Relaxed structures: Sc5In2N7

The Sc and In atoms of Sc5In2N7 were arranged in different patterns on the sites that they share. All patterns used one cell of 14 atoms with 7 of these sites, and the atoms and the lattice relaxed.

Sc5In2N7 (Immm), Immm order with 48% unlike pairs, relaxed in PBEsol (VASP):
{"group": "Immm", "cell": {"a": 3.212, "b": 4.531, "c": 22.322}, "sites": [["In", "4i", 0, 0, 0.1428], ["N", "2d", 0, 0.5, 0], ["N", "4j", 0, 0.5, 0.142], ["N", "4j", 0, 0.5, 0.2814], ["N", "4j", 0, 0.5, 0.4318], ["Sc", "2a", 0, 0, 0], ["Sc", "4i", 0, 0, 0.2856], ["Sc", "4i", 0, 0, 0.4292]]}

Sc5In2N7 (Immm), Immm order with 43% unlike pairs, relaxed in PBEsol (VASP):
{"group": "Immm", "cell": {"a": 3.205, "b": 4.538, "c": 22.35}, "sites": [["In", "4j", 0, 0.5, 0.4268], ["N", "2a", 0, 0, 0], ["N", "4i", 0, 0, 0.148], ["N", "4i", 0, 0, 0.2867], ["N", "4i", 0, 0, 0.4284], ["Sc", "2d", 0, 0.5, 0], ["Sc", "4j", 0, 0.5, 0.1439], ["Sc", "4j", 0, 0.5, 0.2851]]}

Sc5In2N7 (Immm), Immm order with 29% unlike pairs, relaxed in PBEsol (VASP):
{"group": "Immm", "cell": {"a": 3.21, "b": 4.525, "c": 22.348}, "sites": [["In", "4i", 0, 0, 0.2126], ["N", "2b", 0, 0.5, 0.5], ["N", "4j", 0, 0.5, 0.071], ["N", "4j", 0, 0.5, 0.2122], ["N", "4j", 0, 0.5, 0.3619], ["Sc", "2c", 0, 0, 0.5], ["Sc", "4i", 0, 0, 0.0704], ["Sc", "4i", 0, 0, 0.3585]]}
